Relaxed structures: La6IrCoPt2

In La6IrCoPt2, one La atom in 24 (site 2 of 2) was replaced by Ca, Sr or Y. All runs used one cell of 40 atoms, in which the atoms and the lattice relaxed.

La6IrCoPt2 (R3), relaxed in r2SCAN (our DFT code):
{"group": "R3", "cell": {"a": 7.277, "c": 19.943}, "sites": [["Co", "3a", 0, 0, 0.2585], ["Ir", "3a", 0, 0, 0.7569], ["La", "9b", 0.0253, 0.3351, 0.3333], ["La", "9b", 0.0299, 0.6842, 0.8349], ["Pt", "3a", 0, 0, 0.072], ["Pt", "3a", 0, 0, 0.5735]]}

La6IrCoPt2 (R3), relaxed in PBEsol (our DFT code):
{"group": "R3", "cell": {"a": 7.118, "c": 19.502}, "sites": [["Co", "3a", 0, 0, 0.2416], ["Ir", "3a", 0, 0, 0.7445], ["La", "9b", 0.0115, 0.6689, 0.5011], ["La", "9b", 0.0227, 0.349, 0.9998], ["Pt", "3a", 0, 0, 0.0874], ["Pt", "3a", 0, 0, 0.5893]]}

La6IrCoPt2 (R3), relaxed in SG4 (VASP):
{"group": "R3", "cell": {"a": 7.099, "c": 19.485}, "sites": [["Co", "3a", 0, 0, 0.2394], ["Ir", "3a", 0, 0, 0.743], ["La", "9b", 0.0156, 0.6739, 0.501], ["La", "9b", 0.0255, 0.3472, 0.9998], ["Pt", "3a", 0, 0, 0.0897], ["Pt", "3a", 0, 0, 0.591]]}

La6IrCoPt2 (R3), relaxed in HSE06 (our DFT code):
{"group": "R3", "cell": {"a": 7.263, "c": 20.003}, "sites": [["Co", "3a", 0, 0, 0.7466], ["Ir", "3a", 0, 0, 0.2466], ["La", "9b", 0.0066, 0.6504, 0.4984], ["La", "9b", 0.0203, 0.3356, 0.3334], ["Pt", "3a", 0, 0, 0.4222], ["Pt", "3a", 0, 0, 0.9236]]}

Ca substituting for La (site 2 of 2) in La6IrCoPt2 (R3), 1 in 24, relaxed in r2SCAN (our DFT code):
40
Lattice="0.0125 8.3688 6.66 -7.2415 -4.18 6.6408 7.2734 -4.184 6.6731" pbc="T T T"
Ir 0.008 -0.01 4.863
La -4.653 -4.173 6.633
La -1.28 -1.952 6.646
La -1.03 2.097 6.642
La 5.959 -1.929 6.686
La 2.335 -0.129 6.673
La 2.328 4.295 6.676
La -1.259 6.169 6.678
Co 0.002 4.229 8.114
Co -3.621 -2.099 8.166
Co 3.631 -2.08 8.18
Pt 0.005 0.011 8.483
La -2.383 -4.032 9.95
La -5.89 -2.205 9.932
La 1.354 -2.174 9.939
La -2.543 -0.055 9.944
La -2.207 4.051 9.939
La 4.876 -4.013 9.977
La 4.68 -0.034 9.999
Ca 1.265 2.197 9.984
La 1.077 6.16 9.951
Ir 0.016 -4.166 11.53
Ir -3.587 2.096 11.542
Ir 3.714 2.091 11.604
Pt -3.601 -2.093 11.826
Pt 0.038 4.165 11.842
Pt 3.641 -2.093 11.857
La 2.353 -4.317 13.33
La -1.019 -2.083 13.324
La 2.387 0.152 13.321
La -1.228 1.94 13.303
La 2.606 4.174 13.311
Co 0.03 0.004 14.847
Pt -3.596 2.087 15.107
Pt 0.025 -4.169 15.175
Pt 3.658 2.091 15.183
La 1.29 -1.9 16.624
La -2.278 -0.099 16.639
La 1.082 2.049 16.614
Pt 0.048 0.037 18.5

Ca substituting for La (site 2 of 2) in La6IrCoPt2 (R3), 1 in 24, relaxed in PBEsol (our DFT code):
40
Lattice="0.0082 8.2239 6.4841 -7.0975 -4.1074 6.4695 7.1456 -4.1258 6.5103" pbc="T T T"
La 1.154 -2.017 3.206
La -2.295 0.007 3.212
La 1.173 1.998 3.223
Ir 0.011 -0.008 4.944
La -4.682 -3.987 6.475
La 2.426 -4.009 6.477
La -1.28 -2.111 6.469
La 5.812 -2.078 6.513
La -4.641 -0.1 6.493
La 2.455 -0.106 6.51
La -1.122 2.171 6.502
La 2.23 4.09 6.513
La -1.08 6.08 6.486
Pt 0.008 -0.025 8.02
Co -3.539 -2.064 8.234
Co -0.02 4.166 8.227
Co 3.573 -2.073 8.257
La 1.177 -6.106 9.715
La -2.28 -4.104 9.712
La 1.192 -2.124 9.696
La -2.377 0.064 9.706
Ca 1.3 1.972 9.713
La -5.834 2.089 9.685
La 4.703 4.039 9.744
La -2.347 4.054 9.685
La 4.733 0.049 9.755
Pt 0.061 4.072 11.239
Pt 3.598 -2.079 11.32
Pt -3.532 -2.047 11.313
Ir -3.527 2.062 11.438
Ir 0.034 -4.107 11.456
Ir 3.632 2.036 11.495
La -1.105 -1.929 12.989
La 2.305 -0.03 12.984
La -1.041 1.966 12.955
Pt 0.044 -4.111 14.519
Pt -3.505 2.054 14.482
Pt 3.594 2.055 14.528
Co 0.039 0.001 14.724
Pt 0.044 0.012 17.779

Ca substituting for La (site 2 of 2) in La6IrCoPt2 (R3), 1 in 24, relaxed in SG4 (VASP):
40
Lattice="0.0092 8.2038 6.478 -7.0742 -4.0955 6.4598 7.128 -4.1159 6.5056" pbc="T T T"
La 1.174 -1.976 3.207
La -2.275 -0.028 3.209
La 1.135 2.004 3.226
Ir 0.009 -0.007 4.976
La -4.694 -3.956 6.467
La 2.394 -3.979 6.47
La -1.281 -2.146 6.457
La 5.796 -2.109 6.509
La -4.591 -0.089 6.485
La 2.48 -0.095 6.503
La -1.142 2.189 6.494
La 2.221 4.055 6.511
La -1.044 6.075 6.476
Pt 0.004 -0.033 7.962
Co -3.525 -2.058 8.285
Co 3.569 -2.073 8.304
Co -0.018 4.156 8.279
La 1.201 -6.061 9.707
La -2.256 -4.123 9.707
La 1.159 -2.113 9.686
La -2.343 0.094 9.697
La 4.751 0.072 9.749
Ca 1.313 1.923 9.699
La -5.8 2.053 9.674
La 4.654 4.035 9.735
La -2.377 4.057 9.677
Pt 0.066 4.059 11.168
Pt 3.592 -2.075 11.259
Pt -3.52 -2.037 11.252
Ir 0.04 -4.095 11.482
Ir 3.626 2.032 11.514
Ir -3.514 2.06 11.457
La -1.003 1.975 12.938
La -1.123 -1.901 12.974
La 2.3 -0.059 12.97
Pt -3.488 2.056 14.432
Pt 0.052 -4.097 14.461
Pt 3.588 2.052 14.474
Co 0.041 0.005 14.758
Pt 0.047 0.011 17.706

Ca substituting for La (site 2 of 2) in La6IrCoPt2 (R3), 1 in 24, relaxed in HSE06 (our DFT code):
40
Lattice="0.0092 8.3512 6.6492 -7.2032 -4.1631 6.6232 7.2564 -4.1831 6.6687" pbc="T T T"
Ir 0.008 -0.004 4.977
La -4.701 -4.103 6.623
La 2.522 -4.116 6.64
La -1.279 -2.046 6.63
La 5.931 -2.029 6.669
La -4.794 -0.101 6.658
La 2.414 -0.106 6.666
La -1.098 2.153 6.656
La 2.293 4.203 6.666
La -1.171 6.186 6.656
Co -3.593 -2.086 8.316
Co 3.624 -2.09 8.327
Pt 0.008 -0.009 8.318
Co -0.005 4.194 8.285
La -2.334 -4.103 9.942
La -5.946 -2.168 9.919
La 1.273 -2.161 9.931
La -2.457 0.031 9.949
La -2.292 4.091 9.93
La 1.128 6.234 9.934
La 1.158 -6.234 9.952
La 4.9 -4.094 9.965
La 4.746 0.018 10.001
Ca 1.304 2.086 9.959
La 4.845 4.083 9.982
Ir 0.038 -4.161 11.647
Pt 0.062 4.149 11.646
Pt -3.577 -2.078 11.659
Pt 3.644 -2.096 11.692
Ir -3.57 2.098 11.655
Ir 3.695 2.081 11.709
La -1.068 -2.021 13.302
La 2.374 0.056 13.307
La -1.123 1.987 13.286
Pt -3.569 2.087 14.924
Pt 0.042 -4.164 14.988
Co 0.048 0.013 14.981
Pt 3.66 2.096 14.995
La 1.329 -1.986 16.593
Pt 0.057 0.03 18.298

Sr substituting for La (site 2 of 2) in La6IrCoPt2 (R3), 1 in 24, relaxed in r2SCAN (our DFT code):
40
Lattice="0.0223 8.4025 6.69 -7.2569 -4.1766 6.6345 7.3023 -4.1771 6.6839" pbc="T T T"
Ir 0 0.003 4.886
La -1.352 -1.961 6.641
La -1.068 2.098 6.609
La 6.001 -1.914 6.72
La 2.355 -0.153 6.67
La -1.19 6.141 6.744
Co -0.061 4.407 8.036
Co -3.641 -2.105 8.165
Co 3.66 -2.056 8.234
Pt -0.038 -0.028 8.402
La 1.354 -2.173 9.921
La -2.552 -0.044 9.941
La -2.383 -4.02 9.969
La 4.904 -4.001 9.971
La -5.881 -2.186 9.952
La 4.747 0.004 10.022
Sr 1.272 2.229 9.974
La -2.203 4.115 9.975
La 1.077 6.217 10.037
Ir 0.02 -4.149 11.535
Ir -3.568 2.137 11.516
Ir 3.818 2.113 11.679
Pt 3.648 -2.075 11.82
Pt -3.593 -2.077 11.856
Pt 0.028 4.234 11.96
La 2.355 -4.295 13.32
La -0.999 -2.047 13.336
La -4.85 0.192 13.286
La 2.445 0.173 13.34
La -4.639 4.198 13.348
La -1.248 1.97 13.368
La 2.657 4.192 13.369
Co 0.04 0.032 14.844
Pt 0.065 -4.135 15.19
Pt -3.602 2.097 15.207
Pt 3.674 2.117 15.229
La 1.311 -1.842 16.633
La -2.22 -0.067 16.702
La 1.102 2.076 16.66
Pt 0.093 0.076 18.57

Sr substituting for La (site 2 of 2) in La6IrCoPt2 (R3), 1 in 24, relaxed in PBEsol (our DFT code):
40
Lattice="0.0259 8.2436 6.5298 -7.1123 -4.1079 6.4842 7.1676 -4.11 6.5431" pbc="T T T"
La 1.132 -2.04 3.238
La -2.306 0.025 3.228
La 1.198 1.988 3.236
Ir 0.003 -0.008 4.95
La -4.678 -4.006 6.5
La 2.462 -4.005 6.537
La -1.333 -2.095 6.502
La -4.668 -0.084 6.506
La 2.452 -0.114 6.525
La -1.129 2.179 6.486
La 2.276 4.134 6.506
La -1.035 6.103 6.538
La 5.848 -2.054 6.561
Pt -0.031 -0.048 8.007
Co -0.02 4.233 8.117
Co -3.557 -2.065 8.266
Co 3.581 -2.046 8.305
La 1.188 -2.114 9.732
La -2.399 0.06 9.735
La -5.826 2.127 9.712
La -2.3 4.075 9.741
La 1.204 -6.098 9.763
La -2.291 -4.108 9.761
La 4.775 0.076 9.807
Sr 1.304 2.013 9.756
La 4.781 4.069 9.82
Pt -3.528 -2.05 11.365
Pt 3.594 -2.041 11.358
Pt 0.047 4.132 11.429
Ir 0.038 -4.093 11.493
Ir -3.504 2.086 11.461
Ir 3.729 2.071 11.594
La -1.088 -1.924 13.039
La 2.353 0.011 13.065
La -1.06 1.971 13.065
Pt 0.064 -4.086 14.597
Pt -3.517 2.061 14.59
Pt 3.647 2.082 14.63
Co 0.067 0.028 14.788
Pt 0.094 0.055 17.885

Sr substituting for La (site 2 of 2) in La6IrCoPt2 (R3), 1 in 24, relaxed in SG4 (VASP):
40
Lattice="0.0283 8.2254 6.5098 -7.091 -4.0981 6.4607 7.1542 -4.102 6.5271" pbc="T T T"
La 1.169 -1.975 3.22
La -2.289 -0.005 3.219
La 1.157 2.002 3.236
Ir 0.001 -0.002 4.976
La -4.698 -3.961 6.473
La 2.419 -3.975 6.491
La -1.321 -2.146 6.46
La 5.826 -2.088 6.543
La -4.607 -0.073 6.485
La 2.479 -0.106 6.508
La -1.147 2.198 6.486
La 2.263 4.091 6.513
La -0.997 6.103 6.529
Pt -0.038 -0.071 7.936
Co -3.543 -2.06 8.299
Co 3.575 -2.04 8.33
Co -0.02 4.221 8.263
La 1.223 -6.055 9.728
La -2.262 -4.126 9.729
La 1.159 -2.118 9.699
La -2.367 0.086 9.712
Sr 1.34 1.927 9.727
La -5.8 2.075 9.694
La -2.36 4.078 9.706
La 4.815 0.099 9.791
La 4.736 4.073 9.782
Pt -3.518 -2.043 11.284
Pt 3.596 -2.032 11.279
Pt 0.055 4.121 11.262
Ir 0.049 -4.088 11.499
Ir -3.501 2.081 11.476
Ir 3.738 2.066 11.596
La -1.102 -1.896 12.996
La 2.348 -0.026 13.033
La -1.009 1.991 12.997
Pt 0.078 -4.079 14.498
Pt -3.485 2.073 14.483
Pt 3.64 2.092 14.538
Co 0.077 0.028 14.797
Pt 0.094 0.052 17.771

Sr substituting for La (site 2 of 2) in La6IrCoPt2 (R3), 1 in 24, relaxed in HSE06 (our DFT code):
40
Lattice="0.0223 8.3727 6.6876 -7.2149 -4.1655 6.6365 7.2806 -4.1776 6.7009" pbc="T T T"
Ir 0.003 0.001 4.997
La -1.106 2.167 6.643
La -4.693 -4.135 6.656
La 2.562 -4.125 6.688
La -1.331 -2.044 6.65
La 5.971 -2.004 6.721
La -4.826 -0.095 6.657
La 2.422 -0.118 6.678
La 2.347 4.262 6.667
La -1.13 6.196 6.704
Co -0.016 4.268 8.218
Co -3.609 -2.095 8.325
Pt -0.027 -0.042 8.285
Co 3.643 -2.071 8.367
La 1.282 -2.16 9.949
La 1.175 -6.247 9.992
La -2.334 -4.096 9.987
La 4.915 -4.073 10.009
La -5.931 -2.174 9.957
La -2.477 0.019 9.96
La 4.794 0.032 10.05
Sr 1.305 2.11 9.997
La -2.27 4.12 9.973
La 1.117 6.249 10.016
La 4.927 4.104 10.061
Ir -3.553 2.119 11.649
Ir 0.047 -4.153 11.666
Pt -3.568 -2.074 11.723
Pt 3.646 -2.073 11.727
Ir 3.788 2.1 11.798
Pt 0.04 4.203 11.809
La -1.041 -2.018 13.347
La 2.418 0.082 13.376
La -1.156 1.988 13.378
Co 0.074 0.027 15.02
Pt 0.074 -4.148 15.067
Pt -3.574 2.091 15.059
Pt 3.7 2.117 15.082
La 1.354 -1.946 16.65
Pt 0.108 0.06 18.414

Y substituting for La (site 2 of 2) in La6IrCoPt2 (R3), 1 in 24, relaxed in r2SCAN (our DFT code) (doubtful: two programs disagree under PBEsol):
40
Lattice="-0.0042 8.3745 6.6282 -7.2571 -4.1973 6.6454 7.2561 -4.2015 6.6416" pbc="T T T"
Ir 0.002 -0.016 4.844
La -4.669 -4.182 6.62
La 5.951 -1.955 6.627
La -1.253 -1.941 6.65
La -4.921 -0.149 6.656
La 2.317 -0.121 6.666
La -1.018 2.075 6.658
La 2.311 4.294 6.671
Co -3.609 -2.093 8.137
Co 3.614 -2.11 8.128
Co 0.034 4.168 8.18
Pt 0.035 0.051 8.56
La -2.401 -4.026 9.925
La 4.853 -4.028 9.936
La -5.913 -2.218 9.921
La 1.357 -2.203 9.938
La -2.574 -0.073 9.937
La 4.631 -0.077 9.936
La -2.256 4.045 9.903
La 1.06 6.172 9.897
Y 1.232 2.252 9.955
Ir 0.002 -4.204 11.496
Ir -3.639 2.082 11.511
Ir 3.597 2.085 11.488
Pt -3.633 -2.109 11.82
Pt 0.013 4.135 11.762
Pt 3.634 -2.11 11.856
La -1.277 1.927 13.24
La 2.565 4.174 13.249
La -1.044 -2.127 13.288
La 2.31 0.142 13.266
La 5.938 1.949 13.27
Co -0.004 -0.024 14.794
Pt -0.019 -4.219 15.133
Pt -3.621 2.095 15.067
Pt 3.619 2.078 15.107
La 1.229 -1.949 16.58
La -2.324 -0.13 16.555
La 1.034 2.011 16.551
Pt -0.023 -0.019 18.443

Y substituting for La (site 2 of 2) in La6IrCoPt2 (R3), 1 in 24, relaxed in PBEsol (our DFT code) (doubtful: two programs disagree under PBEsol):
40
Lattice="-0.0107 8.1969 6.4698 -7.1005 -4.1034 6.4877 7.1119 -4.1223 6.4881" pbc="T T T"
La 1.171 -2 3.215
La -2.282 -0.029 3.218
La 1.136 1.992 3.21
Ir 0.012 -0.009 4.978
La -4.706 -3.967 6.481
La 2.39 -3.982 6.486
La -1.292 -2.1 6.497
La 5.779 -2.115 6.485
La -4.627 -0.103 6.496
La 2.481 -0.09 6.5
La -1.143 2.185 6.492
La 2.201 4.026 6.507
La -1.1 6.046 6.463
Pt 0.046 0.041 8.025
Co -3.533 -2.054 8.26
Co 3.559 -2.083 8.276
Co -0.003 4.097 8.27
La 1.158 -6.097 9.71
La -2.285 -4.126 9.704
La 1.147 -2.106 9.706
La -2.36 0.08 9.706
La 4.684 0.056 9.702
La -5.849 2.028 9.703
Y 1.248 2.012 9.715
La -2.411 4.025 9.69
La 4.629 4.02 9.697
Pt 0.018 4.05 11.213
Pt 3.568 -2.088 11.271
Pt -3.547 -2.049 11.26
Ir 3.502 2.024 11.433
Ir 0.004 -4.113 11.465
Ir -3.556 2.035 11.457
La -1.057 1.941 12.947
La -1.155 -1.916 12.978
La 2.225 -0.068 12.953
Pt -3.549 2.038 14.446
Pt -0.002 -4.123 14.475
Pt 3.544 2.02 14.464
Co -0.01 -0.021 14.754
Pt -0.022 -0.031 17.731

Y substituting for La (site 2 of 2) in La6IrCoPt2 (R3), 1 in 24, relaxed in SG4 (VASP):
40
Lattice="-0.0115 8.1746 6.4676 -7.0782 -4.0904 6.484 7.0919 -4.1116 6.4856" pbc="T T T"
La 1.19 -1.967 3.218
La -2.263 -0.062 3.218
La 1.101 1.993 3.21
Ir 0.014 -0.007 5.006
La 2.359 -3.952 6.485
La -4.712 -3.941 6.48
La -1.293 -2.123 6.49
La 5.76 -2.137 6.482
La -4.588 -0.093 6.494
La 2.505 -0.078 6.497
La -1.162 2.199 6.485
La 2.191 3.989 6.506
La -1.071 6.043 6.462
Pt 0.044 0.038 7.981
Co 3.551 -2.08 8.314
Co -3.522 -2.047 8.299
Co -0.004 4.084 8.302
La 1.178 -6.053 9.711
La -2.263 -4.138 9.701
La 1.112 -2.092 9.702
La -2.329 0.109 9.701
La 4.69 0.08 9.703
La -5.819 1.993 9.702
Y 1.255 1.973 9.711
La -2.437 4.022 9.687
La 4.583 4.008 9.697
Pt 3.559 -2.088 11.221
Pt -3.536 -2.039 11.209
Pt 0.017 4.04 11.165
Ir 0.005 -4.097 11.49
Ir -3.543 2.03 11.482
Ir 3.49 2.017 11.463
La 2.215 -0.1 12.946
La -1.024 1.947 12.943
La -1.176 -1.89 12.972
Pt -0.003 -4.107 14.437
Pt -3.533 2.032 14.412
Pt 3.532 2.014 14.421
Co -0.01 -0.021 14.79
Pt -0.02 -0.029 17.68

Y substituting for La (site 2 of 2) in La6IrCoPt2 (R3), 1 in 24, relaxed in HSE06 (our DFT code):
40
Lattice="-0.0104 8.3454 6.6469 -7.218 -4.1736 6.6595 7.2255 -4.1899 6.6573" pbc="T T T"
Ir 0.005 -0.007 4.966
La -4.716 -4.1 6.645
La 2.495 -4.127 6.637
La 5.902 -2.041 6.641
La -1.262 -2.003 6.667
La -4.812 -0.114 6.684
La 2.386 -0.103 6.683
La -1.085 2.118 6.691
La 2.28 4.186 6.679
La -1.23 6.144 6.652
Co -3.596 -2.077 8.312
Co 3.602 -2.11 8.295
Co 0.011 4.149 8.354
Pt 0.046 0.048 8.451
La -2.36 -4.095 9.947
La -5.972 -2.171 9.948
La 4.816 4.073 9.936
La 1.119 6.233 9.928
La 4.865 -4.105 9.957
La 1.272 -2.185 9.968
La -2.489 0.009 9.987
La 4.677 -0.015 9.973
Y 1.262 2.171 9.977
La -2.342 4.07 9.954
Ir 0.003 -4.191 11.645
Ir 3.566 2.075 11.623
Pt 0.023 4.136 11.64
Pt -3.615 -2.1 11.697
Pt 3.626 -2.116 11.737
Ir -3.618 2.082 11.676
La -1.106 -2.053 13.316
La 2.296 0.049 13.296
La -1.172 1.965 13.278
Pt -3.604 2.086 14.938
Pt -0.018 -4.192 15.014
Co -0.007 -0.011 14.965
Pt 3.6 2.07 14.995
La 1.248 -2.018 16.63
La 1.092 2.072 16.603
Pt -0.028 -0.018 18.343
